Relaxed structures: Pb2MgS2Se

The amount of As in strained Pb2MgS2Se was varied, by putting it in place of one S atom in cells of 24 and 12 atoms. In each cell the atoms and the lattice normal to the strained plane relaxed.

Pb2MgS2Se (P-3m1), under +3% of biaxial strain in the (0001) plane (on the ordered crystal's own axes), relaxed in PBEsol (VASP):
{"group": "P-3m1", "cell": {"a": 4.154, "c": 9.82}, "sites": [["Mg", "1b", 0, 0, 0.5], ["Pb", "2d", "1/3", "2/3", 0.187], ["S", "2d", "1/3", "2/3", 0.6337], ["Se", "1a", 0, 0, 0]]}

As substituting for S in Pb2MgS2Se (P-3m1), under +3% of biaxial strain in the (0001) plane (on the ordered crystal's own axes), 12.5% As, relaxed in PBEsol (VASP):
{"group": "P3m1", "cell": {"a": 8.309, "c": 9.839}, "sites": [["As", "1a", 0, 0, 0.628], ["Mg", "1b", "1/3", "2/3", 0.4999], ["Mg", "3d", 0.3506, 0.1753, 0.4995], ["Pb", "1a", 0, 0, 0.1926], ["Pb", "1c", "2/3", "1/3", 0.8209], ["Pb", "3d", 0.0067, 0.5033, 0.1828], ["Pb", "3d", 0.1626, 0.3252, 0.8072], ["S", "1c", "2/3", "1/3", 0.3678], ["S", "3d", 0.0013, 0.5006, 0.6366], ["S", "3d", 0.1674, 0.3348, 0.3679], ["Se", "1b", "1/3", "2/3", 0.0007], ["Se", "3d", 0.3314, 0.1657, 0.0027]]}

As substituting for S in Pb2MgS2Se (P-3m1), under +3% of biaxial strain in the (0001) plane (on the ordered crystal's own axes), 25% As, relaxed in PBEsol (VASP):
12
Lattice="-2.0772 3.5978 0 -2.0772 -3.5978 0 0 0 19.8426" pbc="T T T"
Se 0 0 0.008
Pb -2.077 -1.199 1.776
S -2.077 1.199 3.633
Mg 0 0 4.852
As -2.077 -1.199 6.443
Pb -2.077 1.199 7.991
Se 0 0 10.013
Pb -2.077 -1.199 11.748
S -2.077 1.199 13.646
Mg 0 0 14.82
S -2.077 -1.199 16.27
Pb -2.077 1.199 17.933
